Relaxed structures: BiCl3

Biaxial strain was applied to a sheet of BiCl3 in its plane. Positive strain is tensile. Only the atoms relaxed in the strained cells.

A sheet of BiCl3, -2.4% biaxial strain in its plane, relaxed in PBEsol (VASP):
8
Lattice="6.8305 0 0 -3.4152 5.9153 0 0 0 16.1886" pbc="T T F"
Cl 2.413 0 6.524
Cl -1.206 2.089 6.524
Cl 2.209 3.826 6.524
Bi 3.415 1.972 8.094
Bi 0 3.944 8.094
Cl 4.418 0 9.665
Cl 1.206 2.089 9.665
Cl -2.209 3.826 9.665

A sheet of BiCl3, -1.2% biaxial strain in its plane, relaxed in PBEsol (VASP):
8
Lattice="6.9144 0 0 -3.4572 5.9881 0 0 0 16.1886" pbc="T T F"
Cl 2.478 0 6.533
Cl -1.239 2.146 6.533
Cl 2.218 3.842 6.533
Bi 3.457 1.996 8.094
Bi 0 3.992 8.094
Cl 4.436 0 9.655
Cl 1.239 2.146 9.655
Cl -2.218 3.842 9.655

A sheet of BiCl3, +1.2% biaxial strain in its plane, relaxed in PBEsol (VASP):
8
Lattice="7.0824 0 0 -3.5412 6.1335 0 0 0 16.1886" pbc="T T F"
Cl 2.617 0 6.547
Cl -1.309 2.267 6.547
Cl 2.232 3.867 6.547
Bi 3.541 2.045 8.094
Bi 0 4.089 8.094
Cl 4.465 0 9.641
Cl 1.309 2.267 9.641
Cl -2.232 3.867 9.641

A sheet of BiCl3, +2.4% biaxial strain in its plane, relaxed in PBEsol (VASP):
8
Lattice="7.1664 0 0 -3.5832 6.2063 0 0 0 16.1886" pbc="T T F"
Cl 2.685 0 6.555
Cl -1.343 2.326 6.555
Cl 2.241 3.881 6.555
Bi 3.583 2.069 8.094
Bi 0 4.138 8.094
Cl 4.481 0 9.634
Cl 1.343 2.326 9.634
Cl -2.241 3.881 9.634
